Relaxed structures: CrMnAl2

Films of CrMnAl2 with (110) faces were cut to different thicknesses. Each has the bulk's composition, and bare surfaces. The in-plane lattice was held at the bulk's, and all atoms relaxed.

CrMnAl2 (P4mm), relaxed in PBEsol:
{"group": "P4mm", "cell": {"a": 2.897, "c": 5.893}, "sites": [["Al", "1a", 0, 0, 0.4561], ["Al", "1b", 0.5, 0.5, 0.7581], ["Cr", "1a", 0, 0, 0.0012], ["Mn", "1b", 0.5, 0.5, 0.2218]]}

CrMnAl2 (P4mm), relaxed in r2SCAN+rVV10:
{"group": "P4mm", "cell": {"a": 2.906, "c": 5.844}, "sites": [["Al", "1a", 0, 0, 0.4581], ["Al", "1b", 0.5, 0.5, 0.7555], ["Cr", "1a", 0, 0, 0.0007], ["Mn", "1b", 0.5, 0.5, 0.2229]]}

The (110) surface of CrMnAl2 (P4mm), 4.1 Å film, spin-polarized, relaxed in r2SCAN (doubtful):
8
Lattice="5.8542 0 0 0 4.1174 0 0 0 15.0485" pbc="T T F"
Al 3.063 2.059 6.044
Cr 5.847 2.059 6.437
Al 1.616 0 6.452
Mn 4.477 0 6.581
Mn 4.477 2.059 8.467
Cr 5.847 0 8.612
Al 1.616 2.059 8.597
Al 3.063 0 9.005

The (110) surface of CrMnAl2 (P4mm), 4.1 Å film, spin-polarized, relaxed in PBEsol (doubtful):
8
Lattice="5.893 0 0 0 4.0975 0 0 0 15.0485" pbc="T T F"
Al 1.494 0 6.329
Al 3.149 2.049 6.264
Mn 4.661 0 6.63
Cr 5.798 2.049 6.599
Cr 5.798 0 8.45
Mn 4.661 2.049 8.419
Al 1.494 2.049 8.72
Al 3.149 0 8.785

The (110) surface of CrMnAl2 (P4mm), 4.1 Å film, spin-polarized, relaxed in r2SCAN+rVV10 (doubtful):
8
Lattice="5.8437 0 0 0 4.1097 0 0 0 15.0485" pbc="T T F"
Al 3.068 2.055 5.824
Cr 0.146 2.055 6.088
Al 1.61 0 6.599
Mn 4.308 0 6.693
Al 1.61 2.055 8.449
Mn 4.308 2.055 8.356
Cr 0.146 0 8.96
Al 3.068 0 9.224

The (110) surface of CrMnAl2 (P4mm), 6.1 Å film, relaxed in r2SCAN:
12
Lattice="5.8542 0 0 0 4.1174 0 0 0 17.0971" pbc="T T F"
Al 1.431 0 6.253
Al 3.159 2.059 6.26
Cr 5.731 2.059 6.635
Mn 4.683 0 6.657
Cr 0.003 0 8.549
Al 3.096 0 8.549
Al 1.513 2.059 8.549
Mn 4.535 2.059 8.549
Mn 4.683 0 10.44
Cr 5.731 2.059 10.462
Al 1.431 0 10.844
Al 3.159 2.059 10.837

The (110) surface of CrMnAl2 (P4mm), 6.1 Å film, relaxed in PBEsol:
12
Lattice="5.893 0 0 0 4.0975 0 0 0 17.0971" pbc="T T F"
Al 1.42 0 6.247
Al 3.197 2.049 6.247
Mn 4.719 0 6.669
Cr 5.763 2.049 6.652
Cr 0.011 0 8.549
Al 3.121 0 8.549
Al 1.522 2.049 8.549
Mn 4.564 2.049 8.549
Mn 4.719 0 10.428
Cr 5.763 2.049 10.446
Al 1.42 0 10.85
Al 3.197 2.049 10.85

The (110) surface of CrMnAl2 (P4mm), 6.1 Å film, relaxed in r2SCAN+rVV10:
12
Lattice="5.8437 0 0 0 4.1097 0 0 0 17.0971" pbc="T T F"
Al 1.429 0 6.253
Al 3.153 2.055 6.258
Cr 5.722 2.055 6.637
Mn 4.673 0 6.658
Cr 0.004 0 8.549
Al 3.089 0 8.549
Al 1.513 2.055 8.549
Mn 4.526 2.055 8.549
Mn 4.673 0 10.439
Cr 5.722 2.055 10.46
Al 1.429 0 10.844
Al 3.153 2.055 10.839

The (110) surface of CrMnAl2 (P4mm), 8.2 Å film, relaxed in r2SCAN:
16
Lattice="5.8542 0 0 0 4.1174 0 0 0 19.1456" pbc="T T F"
Al 1.44 0 6.275
Al 3.17 2.059 6.259
Cr 5.723 2.059 6.624
Mn 4.679 0 6.664
Cr 0.005 0 8.541
Al 3.127 0 8.523
Al 1.474 2.059 8.519
Mn 4.535 2.059 8.541
Al 1.474 0 10.626
Mn 4.535 0 10.605
Cr 0.005 2.059 10.604
Al 3.127 2.059 10.622
Cr 5.723 0 12.522
Mn 4.679 2.059 12.482
Al 3.17 0 12.886
Al 1.44 2.059 12.87

The (110) surface of CrMnAl2 (P4mm), 8.2 Å film, relaxed in PBEsol:
16
Lattice="5.893 0 0 0 4.0975 0 0 0 19.1456" pbc="T T F"
Al 1.429 0 6.279
Al 3.207 2.049 6.251
Mn 4.713 0 6.683
Cr 5.753 2.049 6.65
Cr 0.007 0 8.546
Al 3.155 0 8.526
Al 1.48 2.049 8.522
Mn 4.568 2.049 8.543
Al 1.48 0 10.623
Mn 4.568 0 10.603
Cr 0.007 2.049 10.6
Al 3.155 2.049 10.619
Cr 5.753 0 12.496
Mn 4.713 2.049 12.463
Al 3.207 0 12.894
Al 1.429 2.049 12.867

The (110) surface of CrMnAl2 (P4mm), 8.2 Å film, relaxed in r2SCAN+rVV10:
16
Lattice="5.8437 0 0 0 4.1097 0 0 0 19.1456" pbc="T T F"
Al 1.437 0 6.276
Al 3.164 2.055 6.257
Cr 5.713 2.055 6.627
Mn 4.669 0 6.667
Cr 0.006 0 8.544
Al 3.12 0 8.524
Al 1.474 2.055 8.52
Mn 4.526 2.055 8.543
Al 1.474 0 10.626
Mn 4.526 0 10.602
Cr 0.006 2.055 10.601
Al 3.12 2.055 10.622
Cr 5.713 0 12.519
Mn 4.669 2.055 12.479
Al 3.164 0 12.888
Al 1.437 2.055 12.87

The (110) surface of CrMnAl2 (P4mm), 10.2 Å film, relaxed in r2SCAN:
20
Lattice="5.8542 0 0 0 4.1174 0 0 0 21.1942" pbc="T T F"
Al 3.169 2.059 6.248
Al 1.444 0 6.262
Mn 4.67 0 6.646
Cr 5.733 2.059 6.609
Cr 0.001 0 8.517
Al 3.132 0 8.525
Al 1.467 2.059 8.524
Mn 4.553 2.059 8.533
Al 1.422 0 10.597
Mn 4.545 0 10.597
Al 3.166 2.059 10.597
Cr 5.838 2.059 10.597
Cr 0.001 0 12.677
Al 3.132 0 12.669
Al 1.467 2.059 12.67
Mn 4.553 2.059 12.661
Mn 4.67 0 14.548
Cr 5.733 2.059 14.585
Al 1.444 0 14.932
Al 3.169 2.059 14.947

The (110) surface of CrMnAl2 (P4mm), 10.2 Å film, relaxed in PBEsol:
20
Lattice="5.893 0 0 0 4.0975 0 0 0 21.1942" pbc="T T F"
Al 3.206 2.049 6.245
Al 1.432 0 6.266
Cr 5.764 2.049 6.641
Mn 4.703 0 6.669
Cr 0.004 0 8.526
Al 3.16 0 8.535
Al 1.472 2.049 8.534
Mn 4.583 2.049 8.539
Al 1.418 0 10.597
Mn 4.584 0 10.597
Al 3.202 2.049 10.597
Cr 5.873 2.049 10.597
Cr 0.004 0 12.668
Al 3.16 0 12.66
Al 1.472 2.049 12.66
Mn 4.583 2.049 12.655
Mn 4.703 0 14.525
Cr 5.764 2.049 14.553
Al 1.432 0 14.928
Al 3.206 2.049 14.949

The (110) surface of CrMnAl2 (P4mm), 10.2 Å film, relaxed in r2SCAN+rVV10:
20
Lattice="5.8437 0 0 0 4.1097 0 0 0 21.1942" pbc="T T F"
Al 3.163 2.055 6.248
Al 1.441 0 6.264
Cr 5.723 2.055 6.615
Mn 4.66 0 6.651
Cr 0.001 0 8.522
Al 3.125 0 8.528
Al 1.467 2.055 8.527
Mn 4.545 2.055 8.537
Al 1.421 0 10.597
Mn 4.536 0 10.597
Al 3.159 2.055 10.597
Cr 5.828 2.055 10.597
Cr 0.001 0 12.672
Al 3.125 0 12.666
Al 1.467 2.055 12.667
Mn 4.545 2.055 12.657
Mn 4.66 0 14.543
Cr 5.723 2.055 14.58
Al 1.441 0 14.93
Al 3.163 2.055 14.946
